Orthorhombic CdSnS2 from first principles

This crystal was derived from PbS (Fm-3m) by making a 3 + 3 superlattice of Pb and Sn (110) planes, then replacing Pb by Cd.

We optimised the atoms and lattice with plane-wave r2SCAN in VASP, keeping the symmetry. For comparison we relaxed it with PBEsol (VASP) and the machine-learned potential PET-OMat-S.

Computing times, on virtual CPUs of a shared Intel Xeon server
Method | k-points | One run
r2SCAN (VASP) | 8×6×3 | not given
r2SCAN (GPAW) | 8×6×3 | 4.2 min on 8 CPUs
PBEsol (VASP) | 8×6×3 | not given
PET-OMat-S | n/a | under 1 s on 1 CPU
One run is the wall time to compute the 12-atom cell from scratch, at fixed geometry with those k-points, plus any analysis of its bands, orbitals and charges, which differs between methods.

A machine-learned potential finds that this structure, once disturbed, distorts and gains at least 7 meV per atom. The formation energy's elemental references include the S8 molecule. The density of states is a broadened average over interpolated bands, and can be 20% or more from the value at the Fermi level itself.

The crystal is orthorhombic (Pmmm). Its primitive cell in extended XYZ format, in Å:
12
Lattice="3.9608 0 0 0 5.7052 0 0 0 11.9258" pbc="T T T"
S 0 2.853 11.761
S 0 2.853 4.14
S 0 2.853 7.951
S 1.98 0 1.988
S 1.98 0 6.114
S 1.98 0 9.788
Sn 0 0 11.825
Sn 0 0 4.076
Sn 1.98 2.853 1.988
Cd 0 0 7.951
Cd 1.98 2.853 6.066
Cd 1.98 2.853 9.835

Property | r2SCAN | PBEsol | PET-OMat-S
Formation energy (eV/atom) | −0.538 | −0.483 | −0.454
Volume per atom (Å³) | 22.46 | 21.74 | 22.93
Bulk modulus (GPa) | n/a | n/a | 61
Density of states within 0.4 eV of E_F (states/eV per atom) | 0.06 | 0.10 | n/a

It has no band gap in r2SCAN, and the states at the Fermi level are mainly S p and Sn s.

At 0 K, PET-OMat-S finds it unstable, with imaginary vibration at the zone centre (down to 52i cm⁻¹).